Crystal record: Li3Co3VO8 (C2/m)

The starting structure is that of Li3Co3MnO8 (R-3m), with Mn replaced by V.

VASP relaxed the atoms and the lattice in PBE+U, with PBE PAW potentials (Li_sv, O, V_pv, Co), a 520 eV cutoff, Gaussian smearing of 0.05 eV, U = 3.25 eV on V d, U = 3.32 eV on Co d and 5×5×5 k-points along the computed cell's own vectors. r2SCAN was run once at that geometry, with no U, from the same starting spins. The spins are collinear and spin–orbit coupling is left out, so no moment has an orbital part. An atom's moment is the part within a sphere round it, so the atoms' moments needn't add up to the cell's. In a test, such moments on V to Ni lay typically 0.2 to 0.4 μB from measured ordered moments.

Computing times, on virtual CPUs of a shared server
Method | k-points | Work | Runs | Total CPU time
PBE+U (VASP) | 5×5×5 | 1 cell of 15 atoms, relaxed | 26 | 8.6 h
r2SCAN (VASP) | 5×5×5 | 1 cell of 15 atoms, fixed geometry | 1 | 79 min
A total includes any relaxation, mostly from another method's geometry, and further runs for band edges, spin states, other properties or references, whose cells and meshes can differ.

The relaxed crystal lies within 0.1 Å of the higher symmetry R-3m. In a test of crystals so near a higher symmetry, about one in twenty had stopped over 1 meV per atom short of its minimum. The PBE+U formation energy is against the pure elements, each relaxed by the same method but with no U on V or Co. It includes the fitted corrections of Wang et al. (2021) that the Materials Project uses: −0.687 eV for each O, −1.700 eV for each V and −1.638 eV for each Co. In a test on known compounds, such values lay typically 0.05 eV per atom from measured enthalpies, and over 0.18 in one case of ten. It doesn't show whether the crystal is stable against other compounds.

The crystal is monoclinic (C2/m). Its 15-atom cell in fractional coordinates:
a, b, c = 5.866, 5.866, 5.856 Å; α, β, γ = 58.12°, 58.12°, 57.48°
Li 0.9987 0.4979 0.0005
Li 0.4987 0.9979 0.0005
Li 0.9987 0.9979 0.5005
O 0.7383 0.233 0.2419
O 0.2338 0.7375 0.2419
O 0.2369 0.2361 0.7396
O 0.7344 0.7336 0.7414
O 0.2629 0.2621 0.2596
O 0.7604 0.7596 0.2614
O 0.7635 0.2582 0.7591
O 0.259 0.7627 0.7591
V 0.9987 0.9979 0.0005
Co 0.4987 0.4979 0.0005
Co 0.4987 0.9979 0.5005
Co 0.9987 0.4979 0.5005

Spin moments in μB, in the same order of atoms:
PBE+U: 0.00 0.00 0.00 −0.01 −0.01 0.00 0.00 0.00 0.00 −0.01 −0.01 0.98 0.00 0.03 0.03
r2SCAN: 0.00 0.00 0.00 −0.01 −0.01 −0.01 −0.01 −0.01 −0.01 −0.01 −0.01 0.94 −0.01 0.06 0.06

Net spin moment of the 15-atom cell: PBE+U gives 1.00 μB, r2SCAN gives 1.00 μB
Formation energy: PBE+U gives −1.859 eV/atom
Volume: PBE+U gives 9.04 Å³ per atom

In PBE+U the state given has parallel spins, and a gap at the computed k-points. Its spins started with sizes of 3 μB on V and 0.6 μB on Co. The crystal was relaxed from a start with parallel spins. No other order was tried, so the true one is left open. The same was done from high starting moments on Co, which ended 42 meV per atom higher, with up to 3.0 μB on Co. While the symmetry was kept, the lowest of these states had partly filled d levels and no gap. So it was relaxed again with no symmetry, which lets the d orbitals fill otherwise. That lowered it by 24 meV per atom, and gave the structure and values here. The orders weren't compared again. Any distortions of under 0.02 Å were then averaged out. The crystal started in the space group R-3m and ended in C2/m. That change may belong to this one state at 0 K, and need not be seen in a sample.